Relaxed structures: LiNd2O3H

Films of LiNd2O3H with (010) faces were cut to different thicknesses. Each has the bulk's composition, and bare surfaces. The in-plane lattice was held at the bulk's, and all atoms relaxed.

LiNd2O3H (Immm), spin-polarized, relaxed in PBEsol:
{"group": "Immm", "cell": {"a": 3.426, "b": 3.644, "c": 12.426}, "sites": [["H", "2b", 0, 0.5, 0.5], ["Li", "2a", 0, 0, 0], ["Nd", "4i", 0, 0, 0.3629], ["O", "2d", 0, 0.5, 0], ["O", "4i", 0, 0, 0.1766]]}

LiNd2O3H (Immm), spin-polarized, relaxed in r2SCAN:
{"group": "Immm", "cell": {"a": 3.474, "b": 3.678, "c": 12.569}, "sites": [["H", "2b", 0, 0.5, 0.5], ["Li", "2a", 0, 0, 0], ["Nd", "4i", 0, 0, 0.3633], ["O", "2d", 0, 0.5, 0], ["O", "4i", 0, 0, 0.1771]]}

The (010) surface of LiNd2O3H (Immm), 3.6 Å film, spin-polarized, relaxed in PBEsol:
14
Lattice="12.426 0 0 0 3.4263 0 0 0 14.8217" pbc="T T F"
Li 6.213 1.713 6.077
H 6.213 0 6.278
O 0 0 6.434
O 3.938 1.713 6.616
O 8.488 1.713 6.616
Nd 1.666 1.713 6.9
Nd 10.76 1.713 6.9
Nd 4.547 0 7.921
Nd 7.879 0 7.921
O 2.275 0 8.206
O 10.151 0 8.206
O 6.213 1.713 8.388
H 0 1.713 8.544
Li 0 0 8.745

The (010) surface of LiNd2O3H (Immm), 3.6 Å film, spin-polarized, relaxed in r2SCAN:
14
Lattice="12.5689 0 0 0 3.4736 0 0 0 14.8217" pbc="T T F"
Li 6.284 1.737 6.082
H 6.284 0 6.251
O 0 0 6.432
O 3.979 1.737 6.615
O 8.59 1.737 6.615
Nd 1.695 1.737 6.896
Nd 10.874 1.737 6.896
Nd 4.59 0 7.926
Nd 7.979 0 7.926
O 2.305 0 8.207
O 10.264 0 8.207
O 6.284 1.737 8.389
H 0 1.737 8.571
Li 0 0 8.739

The (010) surface of LiNd2O3H (Immm), 5.5 Å film, spin-polarized, relaxed in r2SCAN:
21
Lattice="12.5689 0 0 0 3.4736 0 0 0 16.6434" pbc="T T F"
O 0 0 6.157
H 6.284 0 6.342
Li 6.284 1.737 6.382
Nd 1.728 1.737 6.606
Nd 10.841 1.737 6.606
O 3.781 1.737 6.769
O 8.788 1.737 6.769
Li 0 0 8.322
O 1.952 0 8.322
Nd 4.568 0 8.322
Nd 8.001 0 8.322
O 10.617 0 8.322
H 0 1.737 8.322
O 6.284 1.737 8.322
O 3.781 1.737 9.875
O 8.788 1.737 9.875
Nd 1.728 1.737 10.037
Nd 10.841 1.737 10.037
H 6.284 0 10.302
Li 6.284 1.737 10.262
O 0 0 10.487

The (010) surface of LiNd2O3H (Immm), 7.3 Å film, spin-polarized, relaxed in PBEsol:
28
Lattice="12.426 0 0 0 3.4263 0 0 0 18.4651" pbc="T T F"
H 6.213 0 6.233
Li 6.213 1.713 6.201
O 0 0 6.305
O 3.791 1.713 6.725
O 8.636 1.713 6.725
Nd 1.642 1.713 6.79
Nd 10.784 1.713 6.79
Nd 4.499 0 8.082
Nd 7.927 0 8.082
O 6.213 1.713 8.123
O 2.077 0 8.365
O 10.349 0 8.365
H 0 1.713 8.398
Li 0 0 8.521
Li 6.213 1.713 9.944
H 6.213 0 10.067
O 4.136 1.713 10.1
O 8.29 1.713 10.1
O 0 0 10.342
Nd 1.714 1.713 10.383
Nd 10.712 1.713 10.383
O 2.422 0 11.74
Nd 4.571 0 11.675
Nd 7.855 0 11.675
O 10.004 0 11.74
H 0 1.713 12.232
O 6.213 1.713 12.16
Li 0 0 12.264

The (010) surface of LiNd2O3H (Immm), 7.3 Å film, spin-polarized, relaxed in r2SCAN:
28
Lattice="12.5689 0 0 0 3.4736 0 0 0 18.4651" pbc="T T F"
H 6.284 0 6.13
Li 6.284 1.737 6.155
O 0 0 6.273
O 3.811 1.737 6.699
O 8.758 1.737 6.699
Nd 1.663 1.737 6.766
Nd 10.905 1.737 6.766
Nd 4.555 0 8.053
Nd 8.013 0 8.053
O 6.284 1.737 8.088
O 2.093 0 8.334
O 10.476 0 8.334
H 0 1.737 8.413
Li 0 0 8.543
Li 6.284 1.737 9.922
H 6.284 0 10.052
O 4.191 1.737 10.131
O 8.378 1.737 10.131
O 0 0 10.377
Nd 1.729 1.737 10.412
Nd 10.84 1.737 10.412
Nd 4.621 0 11.699
Nd 7.948 0 11.699
O 2.474 0 11.766
O 10.095 0 11.766
O 6.284 1.737 12.192
Li 0 0 12.31
H 0 1.737 12.335
